Relaxed structures: Sc2NS

In Sc2NS, every Sc atom was replaced by Y or Lu. Each began in the structure of Sc2NS, and the atoms and the lattice relaxed within its symmetry.

Sc2NS (R3m), relaxed in PBEsol (our DFT code):
{"group": "R3m", "cell": {"a": 3.306, "c": 17.752}, "sites": [["N", "3a", 0, 0, 0.4048], ["S", "3a", 0, 0, 0.2343], ["Sc", "3a", 0, 0, 0.0001], ["Sc", "3a", 0, 0, 0.8015]]}

Sc2NS (R3m), relaxed in AM05 (VASP):
{"group": "R3m", "cell": {"a": 3.31, "c": 17.776}, "sites": [["N", "3a", 0, 0, 0.4049], ["S", "3a", 0, 0, 0.2343], ["Sc", "3a", 0, 0, 0.0001], ["Sc", "3a", 0, 0, 0.8015]]}

Sc2NS (R3m), relaxed in BEEF-vdW (VASP):
{"group": "R3m", "cell": {"a": 3.356, "c": 17.971}, "sites": [["N", "3a", 0, 0, 0.5946], ["S", "3a", 0, 0, 0.7659], ["Sc", "3a", 0, 0, 0.0001], ["Sc", "3a", 0, 0, 0.1988]]}

Sc2NS (R3m), relaxed in r2SCAN+SOC (our DFT code):
{"group": "R3m", "cell": {"a": 3.343, "c": 17.888}, "sites": [["N", "3a", 0, 0, 0.5946], ["S", "3a", 0, 0, 0.7659], ["Sc", "3a", 0, 0, 0.1988], ["Sc", "3a", 0, 0, 0]]}

Sc2NS (R3m), relaxed in HSE06 (our DFT code):
{"group": "R3m", "cell": {"a": 3.331, "c": 17.854}, "sites": [["N", "3a", 0, 0, 0.4054], ["S", "3a", 0, 0, 0.2342], ["Sc", "3a", 0, 0, 0], ["Sc", "3a", 0, 0, 0.8011]]}

Y2NS (R3m), relaxed in PBEsol (our DFT code):
{"group": "R3m", "cell": {"a": 3.552, "c": 19.07}, "sites": [["N", "3a", 0, 0, 0.5954], ["S", "3a", 0, 0, 0.7658], ["Y", "3a", 0, 0, 0.001], ["Y", "3a", 0, 0, 0.1971]]}

Y2NS (R3m), relaxed in AM05 (VASP):
{"group": "R3m", "cell": {"a": 3.553, "c": 19.074}, "sites": [["N", "3a", 0, 0, 0.4046], ["S", "3a", 0, 0, 0.2342], ["Y", "3a", 0, 0, 0.8028], ["Y", "3a", 0, 0, 0.999]]}

Y2NS (R3m), relaxed in BEEF-vdW (VASP):
{"group": "R3m", "cell": {"a": 3.604, "c": 19.308}, "sites": [["N", "3a", 0, 0, 0.4054], ["S", "3a", 0, 0, 0.234], ["Y", "3a", 0, 0, 0.8025], ["Y", "3a", 0, 0, 0.9988]]}

Y2NS (R3m), relaxed in r2SCAN+SOC (our DFT code):
{"group": "R3m", "cell": {"a": 3.594, "c": 19.237}, "sites": [["N", "3a", 0, 0, 0.4053], ["S", "3a", 0, 0, 0.234], ["Y", "3a", 0, 0, 0.8025], ["Y", "3a", 0, 0, 0.9989]]}

Y2NS (R3m), relaxed in HSE06 (our DFT code):
{"group": "R3m", "cell": {"a": 3.58, "c": 19.184}, "sites": [["N", "3a", 0, 0, 0.4052], ["S", "3a", 0, 0, 0.2341], ["Y", "3a", 0, 0, 0.8024], ["Y", "3a", 0, 0, 0.999]]}

Lu2NS (R3m), relaxed in PBEsol (our DFT code):
{"group": "R3m", "cell": {"a": 3.448, "c": 18.523}, "sites": [["Lu", "3a", 0, 0, 0.8024], ["Lu", "3a", 0, 0, 0.9991], ["N", "3a", 0, 0, 0.405], ["S", "3a", 0, 0, 0.2342]]}

Lu2NS (R3m), relaxed in AM05 (VASP):
{"group": "R3m", "cell": {"a": 3.453, "c": 18.554}, "sites": [["Lu", "3a", 0, 0, 0.8024], ["Lu", "3a", 0, 0, 0.9991], ["N", "3a", 0, 0, 0.405], ["S", "3a", 0, 0, 0.2342]]}

Lu2NS (R3m), relaxed in BEEF-vdW (VASP):
{"group": "R3m", "cell": {"a": 3.513, "c": 18.836}, "sites": [["Lu", "3a", 0, 0, 0.802], ["Lu", "3a", 0, 0, 0.9989], ["N", "3a", 0, 0, 0.4059], ["S", "3a", 0, 0, 0.234]]}

Lu2NS (R3m), relaxed in r2SCAN+SOC (our DFT code):
{"group": "R3m", "cell": {"a": 3.481, "c": 18.64}, "sites": [["Lu", "3a", 0, 0, 0.8019], ["Lu", "3a", 0, 0, 0.999], ["N", "3a", 0, 0, 0.4058], ["S", "3a", 0, 0, 0.234]]}

Lu2NS (R3m), relaxed in HSE06 (our DFT code):
{"group": "R3m", "cell": {"a": 3.493, "c": 18.736}, "sites": [["Lu", "3a", 0, 0, 0.802], ["Lu", "3a", 0, 0, 0.9989], ["N", "3a", 0, 0, 0.4056], ["S", "3a", 0, 0, 0.2341]]}

Lu2NS (R3m), held on the lattice of Sc2NS, relaxed in r2SCAN (our DFT code):
{"group": "R3m", "cell": {"a": 3.343, "c": 17.889}, "sites": [["Lu", "3a", 0, 0, 0.8031], ["Lu", "3a", 0, 0, 0.9987], ["N", "3a", 0, 0, 0.4048], ["S", "3a", 0, 0, 0.2342]]}

Lu2NS (R3m), held on the lattice of Sc2NS, relaxed in PBEsol (our DFT code):
{"group": "R3m", "cell": {"a": 3.306, "c": 17.752}, "sites": [["Lu", "3a", 0, 0, 0.8035], ["Lu", "3a", 0, 0, 0.9987], ["N", "3a", 0, 0, 0.4042], ["S", "3a", 0, 0, 0.2343]]}

Lu2NS (R3m), held on the lattice of Sc2NS, relaxed in AM05 (VASP):
{"group": "R3m", "cell": {"a": 3.31, "c": 17.776}, "sites": [["Lu", "3a", 0, 0, 0.8035], ["Lu", "3a", 0, 0, 0.9987], ["N", "3a", 0, 0, 0.4042], ["S", "3a", 0, 0, 0.2343]]}

Lu2NS (R3m), held on the lattice of Sc2NS, relaxed in BEEF-vdW (VASP):
{"group": "R3m", "cell": {"a": 3.356, "c": 17.97}, "sites": [["Lu", "3a", 0, 0, 0.0015], ["Lu", "3a", 0, 0, 0.1967], ["N", "3a", 0, 0, 0.5953], ["S", "3a", 0, 0, 0.7658]]}

Lu2NS (R3m), held on the lattice of Sc2NS, relaxed in r2SCAN+SOC (our DFT code):
{"group": "R3m", "cell": {"a": 3.343, "c": 17.888}, "sites": [["Lu", "3a", 0, 0, 0.803], ["Lu", "3a", 0, 0, 0.9987], ["N", "3a", 0, 0, 0.4048], ["S", "3a", 0, 0, 0.2342]]}

Lu2NS (R3m), held on the lattice of Sc2NS, relaxed in HSE06 (our DFT code):
{"group": "R3m", "cell": {"a": 3.331, "c": 17.853}, "sites": [["Lu", "3a", 0, 0, 0.8032], ["Lu", "3a", 0, 0, 0.9986], ["N", "3a", 0, 0, 0.4046], ["S", "3a", 0, 0, 0.2343]]}
